Orthorhombic ErFe2Co6As5 from first principles

The starting structure is that of EuCo8P5 (Pmmn), with Eu replaced by Er, the Co on one of its sites replaced by Fe, and P replaced by As.

Method
VASP relaxed the atoms and the lattice in PBE, with PBE PAW potentials (Fe_pv, Co, As, Er_3), a 520 eV cutoff, Gaussian smearing of 0.1 eV and 7×3×3 k-points along the computed cell's own vectors. The spins are collinear and spin–orbit coupling is left out, so no moment has an orbital part. An atom's moment is the part within a sphere round it, so the atoms' moments needn't add up to the cell's. In a test, such moments on V to Ni lay typically 0.2 to 0.4 μB from measured ordered moments. In a test, a search of spin orders like the one below ended with antiparallel spins for three in four known antiferromagnets, and with parallel ones for seven in eight ferromagnets.

Computing times, on virtual CPUs of a shared Intel Xeon server
Method | k-points | Work | Runs | Total CPU time
PBE (VASP) | 7×3×3 | 1 cell of 28 atoms, relaxed | 4 | 8.5 h
A total includes any relaxation, mostly from another method's geometry, and further runs for band edges, spin states, other properties or references, whose cells and meshes can differ.

The 4f electrons of Er are frozen in the core, as in Er³⁺, so no computed moment includes theirs. By Hund's rules the free ion has 9 μB, from spin and orbit together, and a crystal's field can lower that. The PBE formation energy is against the pure elements, each relaxed by the same method, and has no fitted corrections. In a test on known compounds, such values lay typically 0.05 eV per atom from measured enthalpies, and over 0.18 in one case of ten. It doesn't show whether the crystal is stable against other compounds.

Structure
The crystal is orthorhombic, Pmmn (No. 59, origin choice 1), with a = 3.677 Å, b = 10.986 Å, c = 9.558 Å. These and the sites are of the conventional cell, and the computed one has 28 atoms.

Element | Site | Position | Spin moment in PBE, without the 4f electrons of Er (μB)
Fe | 4e | 0, 0.3556, 0.3070 | 2.22
Co | 4e | 0, 0.1705, 0.4808 | 0.28
Co | 2b | 1/2, 0, 0.4512 | 0.31
Co | 4e | 0, 0.2435, 0.8866 | 0.21
Co | 2a | 0, 0, 0.8564 | 0.22
As | 4e | 0, 0.3146, 0.6661 | −0.02
As | 4e | 0, 0.3794, 0.0601 | −0.02
As | 2a | 0, 0, 0.6157 | −0.04
Er | 2a | 0, 0, 0.1858 | 0.04

Results
Property | Method and value
Net spin moment of the 28-atom cell, without the 4f electrons of Er | PBE gives 11.46 μB
Formation energy | PBE gives −0.333 eV/atom
Volume | PBE gives 13.79 Å³ per atom

In PBE the state given has parallel spins, and no gap or one of under 0.1 eV. Its spins started with sizes of 3 μB on Fe and 2.5 μB on Co. The crystal was first relaxed from a start with parallel spins, and two other patterns of signs were then tried at that geometry. The first state is the one given. The nearest other had antiparallel spins that cancel, and lay 109 meV per atom of Fe above it. An order that wasn't tried may lie lower. The relaxation kept the symmetry of the atoms and their starting spins. Any distortions of under 0.02 Å were then averaged out.